Relaxed structures: CdZnSSe

In CdZnSSe, a fraction x of the Zn atoms was replaced by Mg. Every composition used one cell of 8 atoms with 2 of these sites, and the atoms and the lattice relaxed.

CdZnSSe (Pm), relaxed in r2SCAN+D3(BJ) (our DFT code):
{"group": "Pm", "cell": {"a": 6.589, "b": 4.025, "c": 7.1, "beta": 90.02}, "sites": [["Cd", "1a", 0.0113, 0, 0.3424], ["Cd", "1b", 0.4919, 0.5, 0.1538], ["S", "1a", 0.1321, 0, 0.6862], ["S", "1b", 0.1093, 0.5, 0.1453], ["Se", "1a", 0.6131, 0, 0.3548], ["Se", "1b", 0.6367, 0.5, 0.8134], ["Zn", "1a", 0.4864, 0, 0.6745], ["Zn", "1b", 0.0113, 0.5, 0.8296]]}

Cd2MgZnS2Se2 (Pm), relaxed in PBEsol (our DFT code):
{"group": "Pm", "cell": {"a": 6.668, "b": 4.1, "c": 7.131, "beta": 90.03}, "sites": [["Cd", "1a", 0.0105, 0, 0.6592], ["Cd", "1b", 0.4914, 0.5, 0.8401], ["Mg", "1b", 0.0131, 0.5, 0.1713], ["S", "1a", 0.1377, 0, 0.3244], ["S", "1b", 0.1134, 0.5, 0.8411], ["Se", "1a", 0.6168, 0, 0.6483], ["Se", "1b", 0.6225, 0.5, 0.1857], ["Zn", "1a", 0.4866, 0, 0.3299]]}

Cd2MgZnS2Se2 (Pm), relaxed in r2SCAN+D3(BJ) (our DFT code):
{"group": "Pm", "cell": {"a": 6.667, "b": 4.099, "c": 7.154, "beta": 90.03}, "sites": [["Cd", "1a", 0.0109, 0, 0.6585], ["Cd", "1b", 0.4918, 0.5, 0.8412], ["Mg", "1b", 0.0129, 0.5, 0.1714], ["S", "1a", 0.1373, 0, 0.3224], ["S", "1b", 0.112, 0.5, 0.8436], ["Se", "1a", 0.6157, 0, 0.6475], ["Se", "1b", 0.6245, 0.5, 0.1861], ["Zn", "1a", 0.4869, 0, 0.3294]]}

CdMgSSe (Pm), relaxed in r2SCAN (our DFT code):
{"group": "Pm", "cell": {"a": 6.791, "b": 4.188, "c": 7.236, "beta": 90.04}, "sites": [["Cd", "1a", 0.0106, 0, 0.3373], ["Cd", "1b", 0.4915, 0.5, 0.1604], ["Mg", "1a", 0.4868, 0, 0.671], ["Mg", "1b", 0.0116, 0.5, 0.8314], ["S", "1a", 0.1256, 0, 0.6775], ["S", "1b", 0.1159, 0.5, 0.1586], ["Se", "1a", 0.6196, 0, 0.3421], ["Se", "1b", 0.6304, 0.5, 0.8217]]}

CdMgSSe (Pm), relaxed in PBEsol (our DFT code):
{"group": "Pm", "cell": {"a": 6.76, "b": 4.17, "c": 7.18, "beta": 90.05}, "sites": [["Cd", "1a", 0.0107, 0, 0.3368], ["Cd", "1b", 0.491, 0.5, 0.1609], ["Mg", "1a", 0.4859, 0, 0.6703], ["Mg", "1b", 0.0121, 0.5, 0.8321], ["S", "1a", 0.1239, 0, 0.6762], ["S", "1b", 0.1172, 0.5, 0.1614], ["Se", "1a", 0.6213, 0, 0.3399], ["Se", "1b", 0.6299, 0.5, 0.8225]]}

CdMgSSe (Pm), relaxed in SCAN+rVV10 (VASP):
{"group": "Pm", "cell": {"a": 6.762, "b": 4.162, "c": 7.192, "beta": 90.02}, "sites": [["Cd", "1a", 0.0115, 0, 0.6622], ["Cd", "1b", 0.491, 0.5, 0.8395], ["Mg", "1a", 0.4865, 0, 0.3286], ["Mg", "1b", 0.0109, 0.5, 0.1693], ["S", "1a", 0.126, 0, 0.3218], ["S", "1b", 0.1155, 0.5, 0.8425], ["Se", "1a", 0.6201, 0, 0.6572], ["Se", "1b", 0.6307, 0.5, 0.1789]]}

CdMgSSe (Pm), relaxed in r2SCAN+D3(BJ) (our DFT code):
{"group": "Pm", "cell": {"a": 6.754, "b": 4.166, "c": 7.195, "beta": 90.03}, "sites": [["Cd", "1a", 0.0108, 0, 0.3377], ["Cd", "1b", 0.4914, 0.5, 0.1599], ["Mg", "1a", 0.4867, 0, 0.6711], ["Mg", "1b", 0.0117, 0.5, 0.8314], ["S", "1a", 0.1255, 0, 0.678], ["S", "1b", 0.1155, 0.5, 0.1586], ["Se", "1a", 0.6196, 0, 0.3422], ["Se", "1b", 0.6309, 0.5, 0.8211]]}
